Relaxed structures: Y3NiCu2Al3

One point defect at a time was put into Y3NiCu2Al3: Al vacancy; Cu-on-Y antisite; Cu interstitial. The perfect cell has 27 atoms. Its lattice was held, and the atoms relaxed.

Y3NiCu2Al3 (P31m), relaxed in r2SCAN:
{"group": "P31m", "cell": {"a": 6.973, "c": 4.011}, "sites": [["Al", "3c", 0, 0.7718, 0.5001], ["Cu", "2b", "1/3", "2/3", 0.4999], ["Ni", "1a", 0, 0, 0], ["Y", "3c", 0, 0.4108, 0]]}

Y3NiCu2Al3 (P31m), relaxed in PBEsol:
{"group": "P31m", "cell": {"a": 6.915, "c": 3.975}, "sites": [["Al", "3c", 0, 0.2313, 0.4999], ["Cu", "2b", "1/3", "2/3", 0.5001], ["Ni", "1a", 0, 0, 0], ["Y", "3c", 0, 0.5889, 0]]}

A neutral Al vacancy in Y3NiCu2Al3 (P31m), 27-atom cell, relaxed in r2SCAN:
26
Lattice="3.4864 -6.0386 -4.0106 -6.9728 0 -4.0106 3.4864 6.0386 -4.0106" pbc="T T T"
Al -0.826 -1.368 -10.046
Al 1.598 0.031 -10.046
Al -0.802 1.389 -9.952
Y 1.438 -2.491 -8.086
Y -2.074 -3.539 -7.975
Ni 0.061 -0.105 -8.012
Y -2.852 0.001 -7.972
Y 4.102 0.027 -7.975
Y 1.425 2.47 -7.972
Y -2.072 3.589 -7.987
Cu -3.737 2.109 -6.063
Cu 0.042 4.291 -6.063
Cu 0.015 -4.072 -6.039
Cu -3.475 -2.011 -5.959
Cu 3.519 -2.049 -6.039
Al -0.729 -1.451 -6.01
Al 1.621 -0.094 -6.01
Cu 3.479 2.004 -5.959
Y -2.771 0.057 -4.131
Y 1.336 2.428 -4.131
Ni 3.464 -6 -4.002
Y 1.463 -2.534 -3.98
Ni 0.081 -0.141 -4.004
Al -0.802 -1.374 -1.984
Al 1.591 0.008 -1.984
Al -0.801 1.388 -2.046

A neutral Al vacancy in Y3NiCu2Al3 (P31m), 27-atom cell, relaxed in PBEsol:
26
Lattice="3.4574 -5.9884 -3.9747 -6.9148 0 -3.9747 3.4574 5.9884 -3.9747" pbc="T T T"
Al -0.833 -1.371 -9.96
Al 1.604 0.036 -9.96
Al -0.804 1.392 -9.87
Y 1.429 -2.475 -8.019
Y -2.054 -3.505 -7.907
Ni 0.058 -0.1 -7.946
Y -2.824 0.005 -7.896
Y 4.062 0.027 -7.907
Y 1.408 2.448 -7.896
Y -2.049 3.549 -7.909
Cu 0.014 -4.031 -5.981
Cu 3.484 -2.028 -5.981
Al -0.734 -1.446 -5.956
Al 1.619 -0.087 -5.956
Cu -3.693 2.085 -6.014
Cu 0.041 4.241 -6.014
Cu -3.446 -1.993 -5.906
Cu 3.449 1.988 -5.906
Y -2.746 0.064 -4.093
Y 1.318 2.41 -4.093
Ni 3.436 -5.951 -3.967
Ni 0.075 -0.13 -3.962
Y 1.451 -2.513 -3.944
Al -0.801 -1.382 -1.963
Al 1.597 0.003 -1.963
Al -0.804 1.392 -2.02

A neutral Cu-on-Y antisite in Y3NiCu2Al3 (P31m), 27-atom cell, relaxed in r2SCAN:
27
Lattice="3.4864 -6.0386 -4.0106 -6.9728 0 -4.0106 3.4864 6.0386 -4.0106" pbc="T T T"
Al -0.751 -1.409 -10.09
Al 1.596 -0.054 -10.09
Al -0.793 1.373 -9.981
Y -2.048 -3.529 -8.013
Y 1.461 -2.53 -7.992
Ni 0.047 -0.082 -8.03
Y -2.829 0.011 -8
Y 4.08 0.009 -8.013
Y 1.406 2.456 -8
Cu -2.23 3.862 -7.983
Al -0.789 1.366 -6.061
Cu -3.326 2.146 -6.14
Cu -0.196 3.954 -6.14
Cu -0.009 -4.059 -6.023
Cu 3.52 -2.021 -6.023
Al -0.787 -1.4 -5.992
Al 1.606 -0.018 -5.992
Cu -3.684 -2.082 -5.892
Cu 3.645 2.149 -5.892
Y 1.441 -2.497 -4.029
Y -2.895 -0.003 -4.043
Ni 0.02 -0.034 -3.989
Y 1.45 2.506 -4.043
Al -0.755 -1.416 -1.976
Al 1.603 -0.054 -1.976
Al -0.781 1.353 -2.008
Ni -0.002 0.003 -0.021

A neutral Cu-on-Y antisite in Y3NiCu2Al3 (P31m), 27-atom cell, relaxed in PBEsol:
27
Lattice="3.4574 -5.9884 -3.9747 -6.9148 0 -3.9747 3.4574 5.9884 -3.9747" pbc="T T T"
Al -0.754 -1.417 -10.004
Al 1.604 -0.056 -10.004
Al -0.803 1.392 -9.871
Ni 0.049 -0.084 -7.961
Y -2.033 -3.494 -7.936
Y 1.449 -2.51 -7.944
Y -2.813 0.004 -7.934
Y 4.042 0.014 -7.936
Y 1.403 2.438 -7.934
Cu -2.178 3.773 -7.914
Cu -3.333 2.101 -6.081
Cu -0.153 3.937 -6.081
Cu 0 -4.016 -5.968
Cu 3.478 -2.008 -5.968
Al -0.802 1.388 -6.039
Al -0.793 -1.403 -5.94
Al 1.612 -0.015 -5.94
Cu -3.625 -2.052 -5.839
Cu 3.589 2.113 -5.839
Y 1.426 -2.47 -3.972
Y -2.865 0.004 -4.005
Ni 0.015 -0.026 -3.953
Y 1.429 2.483 -4.005
Al -0.772 -1.416 -1.953
Al 1.613 -0.04 -1.953
Al -0.79 1.368 -1.983
Ni 0.005 -0.008 -0.019

A neutral Cu interstitial in Y3NiCu2Al3 (P31m), 27-atom cell, relaxed in r2SCAN:
28
Lattice="3.4864 -6.0386 -4.0106 -6.9728 0 -4.0106 3.4864 6.0386 -4.0106" pbc="T T T"
Al 1.523 -0.094 -10.114
Al -0.821 -1.491 -9.974
Al -0.866 1.387 -10.049
Y -2.186 3.502 -8.074
Y -2.128 -3.566 -8.013
Y 4.385 -0.207 -7.992
Y -2.983 -0.008 -8.041
Cu -0.149 0.013 -8.004
Ni 2.212 0.686 -8.028
Y 1.146 2.791 -7.995
Y 1.376 -2.499 -7.933
Cu 3.355 1.916 -6.152
Cu -3.633 -1.994 -6.112
Cu 3.448 -2.083 -5.972
Al -0.934 -1.389 -6.006
Al -0.938 1.407 -5.958
Cu -3.552 2.012 -5.998
Cu -0.148 -4.119 -5.896
Al 1.489 -0.072 -5.924
Cu -0.144 4.052 -5.949
Y 1.292 -2.586 -4.054
Ni -6.923 -0.019 -4.025
Ni -0.097 -0.032 -4.027
Y -2.973 0.05 -4.011
Y 1.374 2.431 -4.026
Al -0.808 -1.413 -2.06
Al 1.541 -0.03 -2.043
Al -0.829 1.355 -2.032

A neutral Cu interstitial in Y3NiCu2Al3 (P31m), 27-atom cell, relaxed in PBEsol:
28
Lattice="3.4574 -5.9884 -3.9747 -6.9148 0 -3.9747 3.4574 5.9884 -3.9747" pbc="T T T"
Al 1.532 -0.1 -10.041
Al -0.867 1.394 -9.961
Al -0.819 -1.493 -9.882
Y -2.956 -0.006 -7.966
Ni 2.182 0.676 -7.959
Y -2.168 3.468 -8.002
Y -2.107 -3.54 -7.942
Y 1.369 -2.476 -7.863
Y 4.348 -0.205 -7.912
Cu -0.155 0.015 -7.932
Y 1.131 2.782 -7.929
Cu -3.604 -1.979 -6.064
Cu 3.324 1.906 -6.093
Al -0.931 -1.398 -5.958
Cu 3.418 -2.063 -5.914
Al 1.501 -0.08 -5.854
Al -0.932 1.415 -5.905
Cu -3.524 1.992 -5.945
Cu -0.131 4.021 -5.891
Cu -0.143 -4.079 -5.848
Y 1.28 -2.567 -4.017
Ni -6.87 -0.023 -3.991
Ni -0.103 -0.032 -3.991
Y -2.946 0.051 -3.979
Y 1.364 2.413 -3.986
Al -0.814 -1.422 -2.038
Al 1.543 -0.03 -2.026
Al -0.838 1.36 -2.011
